Relaxed structures from a DFT study of Au on Y's site in Y2O3 (Ia-3)

They can include metastable forms and reference structures, such as a clean host or a free molecule. Learned potentials proposed many of the starting structures, and made any amorphous part.

A periodic cell (AuO48Y31, charge +1, net moment 1 μB), relaxed in HSE06:
80
Lattice="0 0 -10.6087 0 10.6087 0 10.6087 0 0" pbc="T T T"
Y 7.957 7.63 -10.6
Y 2.661 8.337 -10.593
O 3.848 1.463 -9.713
O 6.778 3.935 -9.569
O 1.483 6.731 -9.556
O 9.189 9.241 -9.562
O 9.57 1.504 -9.238
O 1.021 3.846 -9.241
O 6.296 6.853 -9.231
O 6.704 1.055 -9.124
O 3.908 4.268 -9.126
O 9.207 6.362 -9.1
O 4.162 9.339 -9.055
O 1.483 9.645 -9.011
Y 5.293 2.645 -8.356
Y 0 7.939 -8.277
Au 2.916 0.001 -7.96
Y 8.323 0 -7.959
Y 2.295 5.305 -7.959
Y 7.587 5.305 -7.959
Y 0 2.67 -7.641
Y 5.292 7.965 -7.561
O 1.484 0.965 -6.908
O 4.162 1.27 -6.864
O 9.207 4.246 -6.817
O 3.908 6.34 -6.792
O 6.704 9.555 -6.794
O 6.296 3.755 -6.686
O 1.021 6.764 -6.677
O 9.571 9.105 -6.68
O 9.188 1.367 -6.356
O 1.484 3.879 -6.362
O 6.778 6.675 -6.349
O 3.849 9.145 -6.203
Y 2.661 2.273 -5.326
Y 7.958 2.979 -5.318
Y 5.29 5.29 -5.306
Y 10.594 5.281 -5.301
Y 2.62 7.562 -5.278
Y 7.967 8.288 -5.302
Y 0.016 10.555 -5.301
Y 5.329 10.57 -5.306
O 6.797 1.368 -4.274
O 3.801 3.895 -4.287
O 9.122 6.678 -4.254
O 1.491 9.21 -4.224
O 1.064 1.489 -3.983
O 3.936 1.04 -3.856
O 9.546 3.801 -3.937
O 4.255 6.774 -3.911
O 6.359 9.113 -3.923
O 6.681 4.25 -3.826
O 1.359 6.325 -3.802
O 9.245 9.564 -3.821
Y 5.306 2.654 -3.006
Y 0.001 7.946 -2.977
Y 2.323 0 -2.655
Y 7.623 0 -2.655
Y 3.002 5.305 -2.654
Y 8.289 5.305 -2.655
Y 0 2.662 -2.332
Y 5.305 7.955 -2.303
O 9.245 1.045 -1.488
O 1.359 4.283 -1.508
O 6.68 6.359 -1.483
O 3.937 9.569 -1.452
O 6.358 1.496 -1.386
O 4.255 3.835 -1.398
O 9.546 6.808 -1.372
O 1.063 9.12 -1.326
O 1.491 1.399 -1.085
O 9.122 3.931 -1.055
O 3.801 6.715 -1.021
O 6.798 9.241 -1.035
Y 5.331 0.038 -0.003
Y 0.016 0.054 -0.008
Y 7.966 2.321 -0.008
Y 2.619 3.048 -0.03
Y 5.289 5.319 -0.003
Y 10.594 5.328 -0.009

A periodic cell (AuO48Y31), relaxed in HSE06:
80
Lattice="0 0 -10.6087 0 10.6087 0 10.6087 0 0" pbc="T T T"
Y 5.319 0.055 -10.6
Y 5.286 5.329 -10.607
Y 7.948 7.625 -10.602
Y 2.66 8.35 -10.577
O 4.047 1.615 -9.924
O 6.778 3.936 -9.575
O 1.475 6.73 -9.558
O 9.167 9.233 -9.568
O 9.572 1.508 -9.244
O 1.022 3.841 -9.241
O 6.296 6.856 -9.228
O 6.732 1.044 -9.116
O 3.901 4.305 -9.124
O 9.203 6.348 -9.104
O 4.095 9.367 -9.024
O 1.397 9.628 -9.023
Y 5.266 2.618 -8.396
Y 10.594 7.934 -8.275
Y 2.289 5.306 -7.959
Y 7.569 5.305 -7.958
Au 2.781 10.608 -7.963
Y 8.331 10.607 -7.959
Y 10.596 2.675 -7.643
Y 5.268 7.989 -7.524
O 1.401 0.98 -6.893
O 4.092 1.242 -6.892
O 9.203 4.258 -6.815
O 3.902 6.305 -6.791
O 6.73 9.566 -6.799
O 6.297 3.752 -6.69
O 1.022 6.769 -6.676
O 9.572 9.101 -6.672
O 9.168 1.375 -6.352
O 1.476 3.879 -6.361
O 6.777 6.673 -6.342
O 4.041 9 -6.003
Y 2.66 2.262 -5.34
Y 7.949 2.984 -5.316
Y 5.288 5.279 -5.31
Y 10.599 5.289 -5.301
Y 2.662 7.567 -5.266
Y 7.959 8.288 -5.297
Y 0.006 10.561 -5.298
Y 5.317 10.554 -5.318
O 6.807 1.377 -4.268
O 3.796 3.883 -4.299
O 9.123 6.676 -4.252
O 1.487 9.217 -4.227
O 1.063 1.488 -3.977
O 3.933 1.048 -3.852
O 9.551 3.804 -3.937
O 4.272 6.731 -3.883
O 6.391 9.115 -3.905
O 6.682 4.251 -3.823
O 1.357 6.326 -3.795
O 9.251 9.56 -3.817
Y 5.311 2.648 -2.998
Y 0.006 7.947 -2.98
Y 2.332 0 -2.653
Y 7.621 0 -2.655
Y 3.009 5.307 -2.654
Y 8.288 5.304 -2.654
Y 0.004 2.662 -2.328
Y 5.31 7.96 -2.309
O 9.252 1.047 -1.492
O 1.358 4.282 -1.517
O 6.682 6.358 -1.486
O 3.935 9.562 -1.456
O 6.393 1.494 -1.404
O 4.271 3.88 -1.428
O 9.55 6.804 -1.373
O 1.062 9.121 -1.33
O 1.487 1.394 -1.081
O 9.123 3.931 -1.056
O 3.796 6.728 -1.009
O 6.808 9.232 -1.043
Y 0.005 0.049 -0.01
Y 7.958 2.32 -0.012
Y 2.662 3.043 -0.043
Y 10.6 5.321 -0.011

A periodic cell (AuO48Y31, charge -1, net moment 1 μB), relaxed in HSE06:
80
Lattice="0 0 -10.6087 0 10.6087 0 10.6087 0 0" pbc="T T T"
Y 5.257 0.017 -10.562
Y 5.285 5.321 -10.605
O 3.984 1.55 -9.802
O 6.787 3.94 -9.589
O 1.466 6.7 -9.577
O 9.103 9.23 -9.582
O 9.558 1.5 -9.25
O 1.03 3.822 -9.241
O 6.354 6.806 -9.221
O 4.229 8.995 -9.232
O 1.294 9.61 -9.203
O 6.704 1.03 -9.113
O 3.902 4.314 -9.122
O 9.225 6.351 -9.131
Y 5.257 2.618 -8.329
Y 10.582 7.95 -8.315
Y 8.31 0.001 -7.97
Y 2.287 5.308 -7.971
Y 7.603 5.296 -7.966
Au 2.637 9.89 -7.703
Y 0.033 2.613 -7.628
Y 5.311 7.962 -7.587
O 1.376 0.972 -6.774
O 9.254 4.244 -6.825
O 3.903 6.363 -6.796
O 6.701 9.569 -6.809
O 6.392 3.863 -6.708
O 1.016 6.774 -6.692
O 9.555 9.102 -6.69
O 4.441 1.705 -6.534
O 9.123 1.374 -6.361
O 1.498 3.896 -6.367
O 6.786 6.692 -6.348
O 3.893 9.226 -6.185
Y 2.696 2.267 -5.355
Y 5.334 0.085 -5.349
Y 7.95 3.004 -5.334
Y 5.29 5.28 -5.326
Y 10.606 5.282 -5.322
Y 2.633 7.59 -5.292
Y 7.941 8.31 -5.302
Y 0.005 10.591 -5.307
O 3.798 3.926 -4.263
O 9.11 6.674 -4.276
O 1.478 9.212 -4.253
O 6.827 1.401 -4.241
O 1.036 1.478 -3.934
O 9.55 3.816 -3.943
O 4.257 6.788 -3.932
O 6.35 9.133 -3.93
O 3.929 1.04 -3.793
O 6.673 4.265 -3.827
O 1.368 6.342 -3.829
O 9.22 9.551 -3.809
Y 5.295 2.654 -2.996
Y 10.593 7.95 -3.01
Y 2.302 0.008 -2.663
Y 3.002 5.304 -2.667
Y 8.286 5.306 -2.666
Y 7.59 10.607 -2.648
Y 10.604 2.658 -2.329
Y 5.294 7.976 -2.319
O 9.213 1.063 -1.513
O 1.359 4.281 -1.522
O 6.67 6.354 -1.5
O 3.905 9.558 -1.488
O 6.347 1.483 -1.386
O 4.265 3.86 -1.406
O 9.551 6.792 -1.392
O 1.016 9.123 -1.4
O 1.465 1.395 -1.075
O 9.102 3.929 -1.061
O 3.792 6.699 -1.059
O 6.786 9.221 -1.052
Y 10.581 0.032 -0.043
Y 7.926 2.309 -0.006
Y 2.667 3.005 -0.019
Y 10.595 5.296 -0.013
Y 7.941 7.614 -0.013
Y 2.63 8.31 -0.028

A periodic cell (AuO48Y31, charge -2), relaxed in HSE06:
80
Lattice="0 0 -10.6087 0 10.6087 0 10.6087 0 0" pbc="T T T"
Y 5.288 0.002 -10.594
Y 5.288 5.322 -10.598
Y 2.7 8.324 -10.595
O 3.999 1.54 -9.824
O 6.782 3.923 -9.591
O 1.48 6.699 -9.583
O 9.101 9.223 -9.578
O 4.506 8.89 -9.463
O 9.559 1.495 -9.246
O 1.033 3.833 -9.242
O 6.392 6.751 -9.214
O 1.301 9.569 -9.173
O 6.712 1.037 -9.129
O 3.902 4.306 -9.121
O 9.237 6.34 -9.134
Y 5.25 2.602 -8.332
Y 10.592 7.946 -8.3
Y 8.296 0.003 -7.972
Y 2.283 5.318 -7.966
Y 7.599 5.295 -7.967
Y 10.606 2.657 -7.618
Y 5.29 7.981 -7.638
Au 2.562 9.604 -7.598
O 9.226 4.27 -6.783
O 3.9 6.349 -6.802
O 6.683 9.576 -6.819
O 1.258 1.189 -6.696
O 6.379 3.864 -6.707
O 0.98 6.752 -6.68
O 9.54 9.111 -6.698
O 4.422 1.705 -6.54
O 9.062 1.376 -6.363
O 6.784 6.7 -6.357
O 1.495 3.966 -6.349
O 3.913 9.168 -6.143
Y 5.305 0.088 -5.356
Y 2.662 2.287 -5.372
Y 0.028 0.005 -5.348
Y 7.935 3.007 -5.326
Y 5.285 5.299 -5.334
Y 10.594 5.293 -5.305
Y 2.611 7.579 -5.298
Y 7.935 8.319 -5.314
O 6.805 1.405 -4.25
O 3.8 3.947 -4.258
O 9.094 6.688 -4.259
O 1.472 9.214 -4.247
O 1.028 1.477 -3.902
O 9.539 3.813 -3.924
O 4.252 6.789 -3.928
O 6.35 9.142 -3.942
O 3.916 1.053 -3.798
O 6.668 4.276 -3.825
O 1.355 6.351 -3.807
O 9.22 9.562 -3.822
Y 5.285 2.656 -3.006
Y 10.589 7.976 -3.001
Y 2.294 0.01 -2.664
Y 7.609 0.009 -2.668
Y 2.996 5.307 -2.66
Y 8.284 5.31 -2.658
Y 10.606 2.651 -2.317
Y 5.297 7.983 -2.324
O 9.23 1.052 -1.497
O 1.362 4.273 -1.519
O 6.669 6.353 -1.496
O 3.911 9.569 -1.538
O 6.381 1.507 -1.413
O 4.265 3.857 -1.404
O 9.546 6.799 -1.388
O 1.033 9.126 -1.386
O 1.467 1.393 -1.052
O 9.106 3.935 -1.055
O 3.795 6.691 -1.069
O 6.833 9.222 -1.1
Y 10.605 0.016 -0.012
Y 7.938 2.311 -0.006
Y 2.669 3 -0.01
Y 0 5.308 -0.014
Y 7.937 7.614 -0.005

A periodic cell (AuO48Y31, charge +1, net moment 1 μB), relaxed in HSE06:
80
Lattice="0 0 -10.6087 0 10.6087 0 10.6087 0 0" pbc="T T T"
Y 5.291 5.321 -10.608
Y 7.957 7.627 -10.597
Y 2.656 8.337 -10.598
O 3.811 1.43 -9.672
O 6.778 3.938 -9.561
O 1.483 6.735 -9.555
O 9.186 9.243 -9.563
O 9.563 1.51 -9.243
O 1.019 3.852 -9.242
O 6.294 6.852 -9.228
O 6.696 1.06 -9.125
O 3.908 4.245 -9.129
O 9.21 6.368 -9.095
O 4.158 9.36 -9.058
O 1.477 9.657 -9.033
Y 5.309 2.656 -8.33
Y 0.005 7.946 -8.272
Au 2.891 0.037 -7.995
Y 8.324 0.003 -7.957
Y 2.298 5.306 -7.955
Y 7.591 5.314 -7.953
Y 10.6 2.676 -7.645
Y 5.281 7.975 -7.542
O 1.477 0.984 -6.92
O 4.152 1.27 -6.876
O 9.206 4.252 -6.811
O 3.911 6.319 -6.791
O 6.716 9.56 -6.794
O 6.3 3.756 -6.679
O 1.028 6.767 -6.678
O 9.572 9.11 -6.681
O 9.188 1.372 -6.355
O 1.48 3.882 -6.365
O 6.779 6.675 -6.343
O 3.911 9.1 -6.147
Y 2.657 2.278 -5.325
Y 7.96 2.978 -5.308
Y 5.293 5.292 -5.297
Y 10.599 5.289 -5.298
Y 2.64 7.573 -5.278
Y 7.967 8.288 -5.299
Y 5.317 10.55 -5.306
Y 0.016 10.554 -5.304
O 6.8 1.371 -4.264
O 3.801 3.893 -4.285
O 9.125 6.681 -4.253
O 1.489 9.213 -4.223
O 1.061 1.489 -3.984
O 3.934 1.044 -3.86
O 9.549 3.808 -3.935
O 4.262 6.758 -3.897
O 6.375 9.108 -3.91
O 6.681 4.249 -3.819
O 1.361 6.327 -3.795
O 9.249 9.57 -3.823
Y 5.304 2.65 -3.007
Y 0.002 7.948 -2.978
Y 2.328 0.002 -2.661
Y 7.623 0.001 -2.66
Y 2.999 5.303 -2.655
Y 8.287 5.31 -2.655
Y 10.605 2.667 -2.336
Y 5.309 7.95 -2.307
O 9.24 1.054 -1.491
O 1.356 4.283 -1.502
O 6.679 6.357 -1.479
O 3.94 9.57 -1.451
O 6.349 1.496 -1.378
O 4.248 3.825 -1.389
O 9.546 6.811 -1.37
O 1.062 9.125 -1.331
O 1.492 1.401 -1.086
O 9.12 3.937 -1.055
O 3.801 6.712 -1.017
O 6.8 9.239 -1.029
Y 5.352 0.016 -0.009
Y 0.008 0.056 -0.013
Y 7.964 2.331 -0.009
Y 2.598 3.058 -0.036
Y 10.59 5.333 -0.008

A periodic cell (AuO48Y31, charge +4), relaxed in HSE06:
80
Lattice="0 0 -10.6087 0 10.6087 0 10.6087 0 0" pbc="T T T"
O 6.777 3.949 -9.569
O 1.408 6.757 -9.566
O 9.299 9.237 -9.544
O 3.64 1.327 -9.355
O 9.538 1.504 -9.268
O 1.02 3.876 -9.249
O 6.275 6.882 -9.229
O 3.926 8.986 -9.178
O 6.624 1.032 -9.144
O 3.912 4.262 -9.136
O 9.163 6.342 -9.107
O 2.556 9.361 -8.853
Y 5.339 2.733 -8.333
Y 10.496 7.799 -8.24
Y 8.32 -0.001 -7.969
Y 2.301 5.315 -7.961
Y 7.576 5.301 -7.949
Au 3.288 0.193 -7.741
Y 10.563 2.735 -7.677
Y 5.338 7.885 -7.54
O 1.623 0.888 -6.934
O 9.204 4.258 -6.83
O 3.898 6.403 -6.774
O 6.642 9.566 -6.8
O 4.275 1.51 -6.676
O 6.319 3.789 -6.687
O 1.02 6.745 -6.673
O 9.548 9.102 -6.687
O 9.242 1.37 -6.39
O 1.465 3.861 -6.383
O 6.768 6.683 -6.351
O 3.67 9.422 -6.339
Y 7.967 2.989 -5.31
Y 5.292 5.304 -5.288
Y 10.587 5.283 -5.294
Y 2.582 7.595 -5.276
Y 7.957 8.287 -5.303
Y 10.582 10.531 -5.259
Y 2.642 2.359 -5.231
Y 5.375 10.607 -5.211
O 6.817 1.373 -4.26
O 3.81 3.918 -4.27
O 9.109 6.685 -4.268
O 1.472 9.215 -4.217
O 1.041 1.489 -3.984
O 9.542 3.814 -3.946
O 4.237 6.811 -3.945
O 6.355 9.119 -3.912
O 3.938 1.061 -3.813
O 6.675 4.258 -3.834
O 1.365 6.344 -3.819
O 9.222 9.569 -3.823
Y 5.309 2.681 -2.994
Y 10.569 7.931 -3
Y 2.311 0.016 -2.667
Y 7.609 0 -2.66
Y 2.982 5.271 -2.688
Y 8.272 5.311 -2.664
Y 10.59 2.696 -2.353
Y 5.311 7.931 -2.332
O 9.204 1.07 -1.521
O 1.358 4.27 -1.492
O 6.681 6.378 -1.475
O 3.908 9.53 -1.47
O 6.306 1.478 -1.375
O 4.236 3.787 -1.369
O 9.536 6.809 -1.376
O 0.994 9.145 -1.345
O 1.477 1.395 -1.068
O 9.098 3.923 -1.071
O 3.805 6.638 -1.11
O 6.767 9.27 -0.994
Y 2.564 8.125 -0.258
Y 5.319 0.048 -0.096
Y 10.505 0.11 -0.14
Y 7.928 2.344 -0.014
Y 2.583 3.04 -0.011
Y 5.295 5.304 -0.026
Y 10.553 5.303 -0.031
Y 7.952 7.632 -0.009

A periodic cell (AuO48Y31, charge +4), relaxed in DD-RSH-CAM:
80
Lattice="0 0 -10.6087 0 10.6087 0 10.6087 0 0" pbc="T T T"
O 6.764 3.943 -9.57
O 1.397 6.77 -9.559
O 9.3 9.232 -9.538
O 3.651 1.337 -9.329
O 9.534 1.501 -9.274
O 6.629 1.04 -9.152
O 1.016 3.89 -9.248
O 6.282 6.862 -9.22
O 3.975 9.019 -9.184
O 3.904 4.257 -9.141
O 9.153 6.337 -9.115
O 2.627 9.387 -8.863
Y 5.339 2.735 -8.334
Y 10.474 7.782 -8.235
Y 8.327 0.001 -7.966
Y 2.297 5.317 -7.96
Y 7.568 5.297 -7.951
Au 3.332 0.193 -7.737
Y 10.547 2.752 -7.685
Y 5.342 7.88 -7.543
O 1.694 0.875 -6.955
O 9.198 4.256 -6.828
O 3.896 6.41 -6.766
O 6.647 9.559 -6.788
O 4.278 1.499 -6.675
O 6.317 3.798 -6.692
O 1.014 6.731 -6.674
O 9.54 9.102 -6.681
O 9.262 1.372 -6.397
O 1.457 3.845 -6.388
O 6.758 6.681 -6.353
O 3.684 9.434 -6.352
Y 7.962 2.992 -5.311
Y 5.288 5.302 -5.284
Y 10.586 5.276 -5.29
Y 2.575 7.59 -5.278
Y 7.949 8.278 -5.296
Y 5.377 -0.001 -5.208
Y 2.646 2.357 -5.224
Y 10.572 10.525 -5.249
O 6.81 1.374 -4.257
O 3.808 3.915 -4.262
O 9.115 6.683 -4.266
O 1.458 9.209 -4.215
O 1.046 1.48 -3.989
O 9.533 3.818 -3.943
O 4.229 6.804 -3.941
O 6.356 9.126 -3.909
O 3.933 1.063 -3.82
O 6.673 4.25 -3.839
O 1.365 6.344 -3.827
O 9.219 9.563 -3.83
Y 5.302 2.678 -2.992
Y 10.566 7.924 -2.999
Y 2.306 0.013 -2.667
Y 2.979 5.277 -2.682
Y 8.268 5.312 -2.666
Y 7.607 10.607 -2.662
Y 10.59 2.701 -2.353
Y 5.306 7.935 -2.332
O 9.197 1.075 -1.523
O 1.358 4.269 -1.488
O 6.673 6.379 -1.471
O 3.905 9.533 -1.466
O 6.312 1.472 -1.381
O 4.227 3.794 -1.371
O 9.525 6.801 -1.38
O 1.002 9.145 -1.344
O 1.46 1.396 -1.072
O 9.102 3.923 -1.076
O 3.8 6.651 -1.108
O 6.764 9.267 -1.001
Y 10.489 0.105 -0.153
Y 2.572 8.143 -0.234
Y 5.329 0.046 -0.099
Y 7.926 2.347 -0.018
Y 2.572 3.042 -0.008
Y 5.282 5.307 -0.024
Y 10.554 5.307 -0.037
Y 7.941 7.623 -0.012

A periodic cell (AuO48Y31, charge +3, net moment 1 μB), relaxed in DD-RSH-CAM:
80
Lattice="0 0 -10.6087 0 10.6087 0 10.6087 0 0" pbc="T T T"
Y 2.633 3.004 -10.603
O 6.776 3.932 -9.558
O 3.873 1.302 -9.48
O 1.463 6.835 -9.505
O 9.22 9.222 -9.544
O 9.511 1.54 -9.279
O 1.042 3.888 -9.251
O 6.335 6.81 -9.234
O 4.123 9.108 -9.224
O 6.697 1.047 -9.131
O 3.921 4.242 -9.136
O 9.206 6.331 -9.107
O 0.982 10.181 -8.436
Y 5.343 2.703 -8.319
Y 10.496 7.843 -8.202
Au 3.846 0 -7.956
Y 2.315 5.304 -7.956
Y 7.583 5.306 -7.955
Y 8.322 10.607 -7.957
Y 10.499 2.765 -7.708
Y 5.344 7.907 -7.593
O 0.989 0.428 -7.474
O 9.205 4.276 -6.806
O 3.921 6.368 -6.777
O 6.696 9.564 -6.779
O 4.125 1.5 -6.688
O 6.337 3.797 -6.678
O 1.042 6.722 -6.661
O 9.511 9.071 -6.631
O 9.219 1.387 -6.37
O 1.463 3.775 -6.405
O 6.774 6.677 -6.352
O 3.873 9.306 -6.432
Y 7.971 2.997 -5.296
Y 0 5.276 -5.278
Y 5.315 5.309 -5.291
Y 2.634 7.605 -5.307
Y 7.939 8.262 -5.285
Y 2.716 2.384 -5.198
Y 10.521 10.516 -5.219
Y 5.368 10.607 -5.242
O 6.815 1.379 -4.261
O 3.826 3.926 -4.239
O 9.152 6.673 -4.246
O 1.484 9.217 -4.231
O 1.075 1.469 -4.024
O 9.566 3.812 -3.927
O 4.255 6.801 -3.936
O 6.356 9.139 -3.917
O 3.956 1.069 -3.803
O 6.695 4.254 -3.823
O 1.405 6.345 -3.83
O 9.233 9.534 -3.789
Y 5.34 2.668 -2.97
Y 0.012 7.919 -2.972
Y 7.62 0.001 -2.652
Y 3.01 5.305 -2.651
Y 8.304 5.303 -2.651
Y 2.331 10.607 -2.652
Y 0.008 2.689 -2.33
Y 5.337 7.942 -2.333
O 9.232 1.073 -1.514
O 1.405 4.262 -1.475
O 6.695 6.357 -1.481
O 3.956 9.541 -1.498
O 6.354 1.468 -1.385
O 4.254 3.806 -1.368
O 9.564 6.797 -1.377
O 1.073 9.141 -1.278
O 1.485 1.392 -1.073
O 9.153 3.936 -1.055
O 3.827 6.682 -1.063
O 6.817 9.23 -1.045
Y 5.37 0 -0.059
Y 10.521 0.095 -0.083
Y 2.716 8.223 -0.108
Y 7.939 2.347 -0.02
Y 0.002 5.335 -0.027
Y 5.317 5.298 -0.013
Y 7.97 7.612 -0.005

A periodic cell (AuO48Y31, charge +2), relaxed in DD-RSH-CAM:
80
Lattice="0 0 -10.6087 0 10.6087 0 10.6087 0 0" pbc="T T T"
Y 7.965 7.635 -10.598
Y 2.667 8.334 -10.602
O 6.773 3.935 -9.56
O 9.224 9.25 -9.551
O 3.544 1.316 -9.451
O 1.483 6.74 -9.55
O 9.559 1.496 -9.228
O 1.018 3.867 -9.238
O 6.295 6.844 -9.224
O 6.669 1.074 -9.145
O 3.908 4.228 -9.136
O 9.205 6.38 -9.103
O 4.269 9.377 -9.055
O 1.634 9.645 -8.981
Y 5.311 2.673 -8.331
Y 0.014 7.94 -8.275
Au 3.088 0 -7.959
Y 8.317 0 -7.959
Y 2.297 5.304 -7.959
Y 7.6 5.305 -7.959
Y 0.015 2.668 -7.644
Y 5.311 7.937 -7.587
O 1.634 0.964 -6.936
O 4.269 1.232 -6.863
O 9.205 4.228 -6.814
O 3.908 6.381 -6.782
O 6.669 9.535 -6.773
O 6.296 3.765 -6.693
O 1.018 6.743 -6.68
O 9.56 9.113 -6.689
O 3.544 9.292 -6.467
O 9.224 1.359 -6.368
O 1.483 3.869 -6.368
O 6.772 6.674 -6.358
Y 2.667 2.276 -5.316
Y 7.965 2.974 -5.32
Y 5.292 5.302 -5.298
Y 10.589 5.273 -5.3
Y 2.582 7.57 -5.294
Y 7.97 8.282 -5.301
Y 0.028 10.538 -5.306
Y 5.337 10.566 -5.277
O 6.776 1.35 -4.292
O 3.813 3.899 -4.28
O 9.128 6.681 -4.248
O 1.483 9.199 -4.205
O 1.072 1.48 -3.999
O 3.933 1.032 -3.87
O 9.537 3.804 -3.936
O 4.238 6.798 -3.924
O 6.352 9.111 -3.916
O 6.682 4.241 -3.838
O 1.364 6.334 -3.822
O 9.244 9.563 -3.835
Y 5.302 2.66 -3.016
Y 10.603 7.943 -2.971
Y 2.313 0 -2.655
Y 7.627 0 -2.655
Y 2.995 5.305 -2.654
Y 8.286 5.304 -2.655
Y 10.602 2.666 -2.338
Y 5.301 7.949 -2.293
O 9.244 1.045 -1.474
O 1.365 4.275 -1.487
O 6.683 6.368 -1.471
O 6.352 1.498 -1.393
O 4.237 3.811 -1.386
O 9.536 6.805 -1.373
O 3.933 9.577 -1.438
O 1.071 9.129 -1.31
O 1.484 1.41 -1.104
O 9.129 3.928 -1.061
O 3.813 6.71 -1.029
O 6.776 9.259 -1.017
Y 5.337 0.043 -0.032
Y 0.028 0.072 -0.003
Y 7.97 2.326 -0.009
Y 2.582 3.039 -0.015
Y 5.292 5.307 -0.011
Y 10.59 5.337 -0.01

A periodic cell (AuO48Y31), relaxed in DD-RSH-CAM:
80
Lattice="0 0 -10.6087 0 10.6087 0 10.6087 0 0" pbc="T T T"
Y 5.316 0.059 -10.603
Y 5.288 5.333 -10.606
Y 7.949 7.625 -10.6
Y 2.657 8.354 -10.577
O 4.059 1.629 -9.928
O 6.771 3.932 -9.574
O 1.47 6.738 -9.552
O 9.176 9.233 -9.56
O 9.567 1.501 -9.24
O 1.022 3.851 -9.238
O 6.305 6.846 -9.225
O 6.731 1.05 -9.129
O 3.9 4.304 -9.134
O 9.201 6.355 -9.11
O 4.079 9.388 -9.019
O 1.408 9.636 -9.019
Y 5.27 2.621 -8.393
Y 10.597 7.935 -8.274
Y 8.325 0.001 -7.958
Y 2.288 5.303 -7.959
Y 7.568 5.304 -7.96
Au 2.778 10.607 -7.956
Y 10.594 2.675 -7.643
Y 5.268 7.988 -7.523
O 1.407 0.974 -6.898
O 4.079 1.222 -6.9
O 9.201 4.255 -6.806
O 3.899 6.305 -6.785
O 6.731 9.559 -6.79
O 6.305 3.766 -6.692
O 1.022 6.757 -6.679
O 9.566 9.108 -6.679
O 9.176 1.376 -6.356
O 1.469 3.87 -6.365
O 6.771 6.677 -6.345
O 4.057 8.982 -5.992
Y 2.657 2.254 -5.341
Y 7.948 2.984 -5.319
Y 5.288 5.277 -5.311
Y 10.602 5.285 -5.297
Y 2.663 7.559 -5.268
Y 7.96 8.292 -5.296
Y 5.316 10.549 -5.316
Y 0.003 10.554 -5.301
O 6.802 1.38 -4.265
O 3.805 3.876 -4.302
O 9.13 6.68 -4.25
O 1.48 9.21 -4.223
O 1.062 1.476 -3.978
O 3.928 1.045 -3.86
O 9.547 3.809 -3.933
O 4.27 6.722 -3.874
O 6.395 9.118 -3.898
O 6.688 4.248 -3.83
O 1.363 6.33 -3.8
O 9.248 9.556 -3.823
Y 5.31 2.647 -3.012
Y 0.006 7.944 -2.983
Y 2.32 0.001 -2.655
Y 7.617 0 -2.655
Y 3.01 5.303 -2.655
Y 8.296 5.305 -2.655
Y 0.007 2.665 -2.326
Y 5.31 7.962 -2.297
O 9.249 1.053 -1.487
O 1.363 4.281 -1.508
O 6.688 6.362 -1.479
O 6.396 1.491 -1.411
O 4.271 3.888 -1.434
O 9.547 6.8 -1.376
O 3.927 9.563 -1.449
O 1.063 9.133 -1.331
O 1.481 1.399 -1.085
O 9.13 3.929 -1.059
O 3.804 6.733 -1.008
O 6.803 9.229 -1.044
Y 0.002 0.054 -0.009
Y 7.961 2.317 -0.012
Y 2.662 3.05 -0.042
Y 10.601 5.323 -0.01

A periodic cell (AuO48Y31, charge -1, net moment 1 μB), relaxed in DD-RSH-CAM:
80
Lattice="0 0 -10.6087 0 10.6087 0 10.6087 0 0" pbc="T T T"
Y 5.258 0.021 -10.565
Y 5.29 5.316 -10.607
O 4.001 1.564 -9.812
O 6.783 3.935 -9.58
O 1.459 6.693 -9.572
O 9.102 9.224 -9.578
O 9.556 1.49 -9.246
O 1.033 3.826 -9.237
O 6.348 6.804 -9.22
O 4.186 9.022 -9.203
O 1.278 9.576 -9.226
O 6.708 1.033 -9.12
O 3.9 4.314 -9.131
O 9.219 6.356 -9.139
Y 5.26 2.621 -8.329
Y 10.58 7.949 -8.318
Y 2.284 5.305 -7.969
Y 7.599 5.302 -7.965
Y 8.313 10.607 -7.969
Au 2.653 9.94 -7.728
Y 0.032 2.615 -7.626
Y 5.305 7.965 -7.577
O 1.384 0.97 -6.766
O 9.249 4.243 -6.818
O 3.901 6.363 -6.788
O 6.703 9.568 -6.8
O 6.398 3.872 -6.709
O 1.023 6.77 -6.697
O 9.55 9.109 -6.694
O 4.437 1.7 -6.539
O 9.134 1.38 -6.366
O 1.491 3.889 -6.371
O 6.778 6.696 -6.35
O 3.909 9.213 -6.182
Y 2.699 2.266 -5.353
Y 5.331 0.079 -5.345
Y 7.953 3.006 -5.332
Y 5.292 5.282 -5.325
Y 10.607 5.284 -5.325
Y 2.636 7.59 -5.294
Y 7.941 8.311 -5.304
Y 0.009 10.59 -5.31
O 3.809 3.923 -4.256
O 9.117 6.676 -4.274
O 1.474 9.208 -4.252
O 6.82 1.405 -4.239
O 1.039 1.467 -3.927
O 9.55 3.824 -3.94
O 4.252 6.782 -3.926
O 6.358 9.136 -3.921
O 3.925 1.044 -3.797
O 6.679 4.261 -3.835
O 1.372 6.344 -3.837
O 9.217 9.546 -3.819
Y 5.299 2.654 -2.999
Y 10.595 7.949 -3.016
Y 2.298 0.005 -2.661
Y 3.003 5.306 -2.666
Y 8.293 5.304 -2.667
Y 7.588 0 -2.65
Y 10.604 2.656 -2.329
Y 5.293 7.975 -2.314
O 9.207 1.067 -1.507
O 1.363 4.274 -1.514
O 6.677 6.358 -1.494
O 3.902 9.554 -1.473
O 6.354 1.474 -1.389
O 4.261 3.866 -1.411
O 9.547 6.784 -1.397
O 1.018 9.131 -1.413
O 1.459 1.397 -1.074
O 9.113 3.924 -1.064
O 3.803 6.702 -1.058
O 6.776 9.216 -1.054
Y 10.578 0.028 -0.046
Y 7.929 2.307 -0.007
Y 2.666 3.01 -0.019
Y 10.596 5.296 -0.011
Y 7.941 7.61 -0.012
Y 2.618 8.305 -0.03
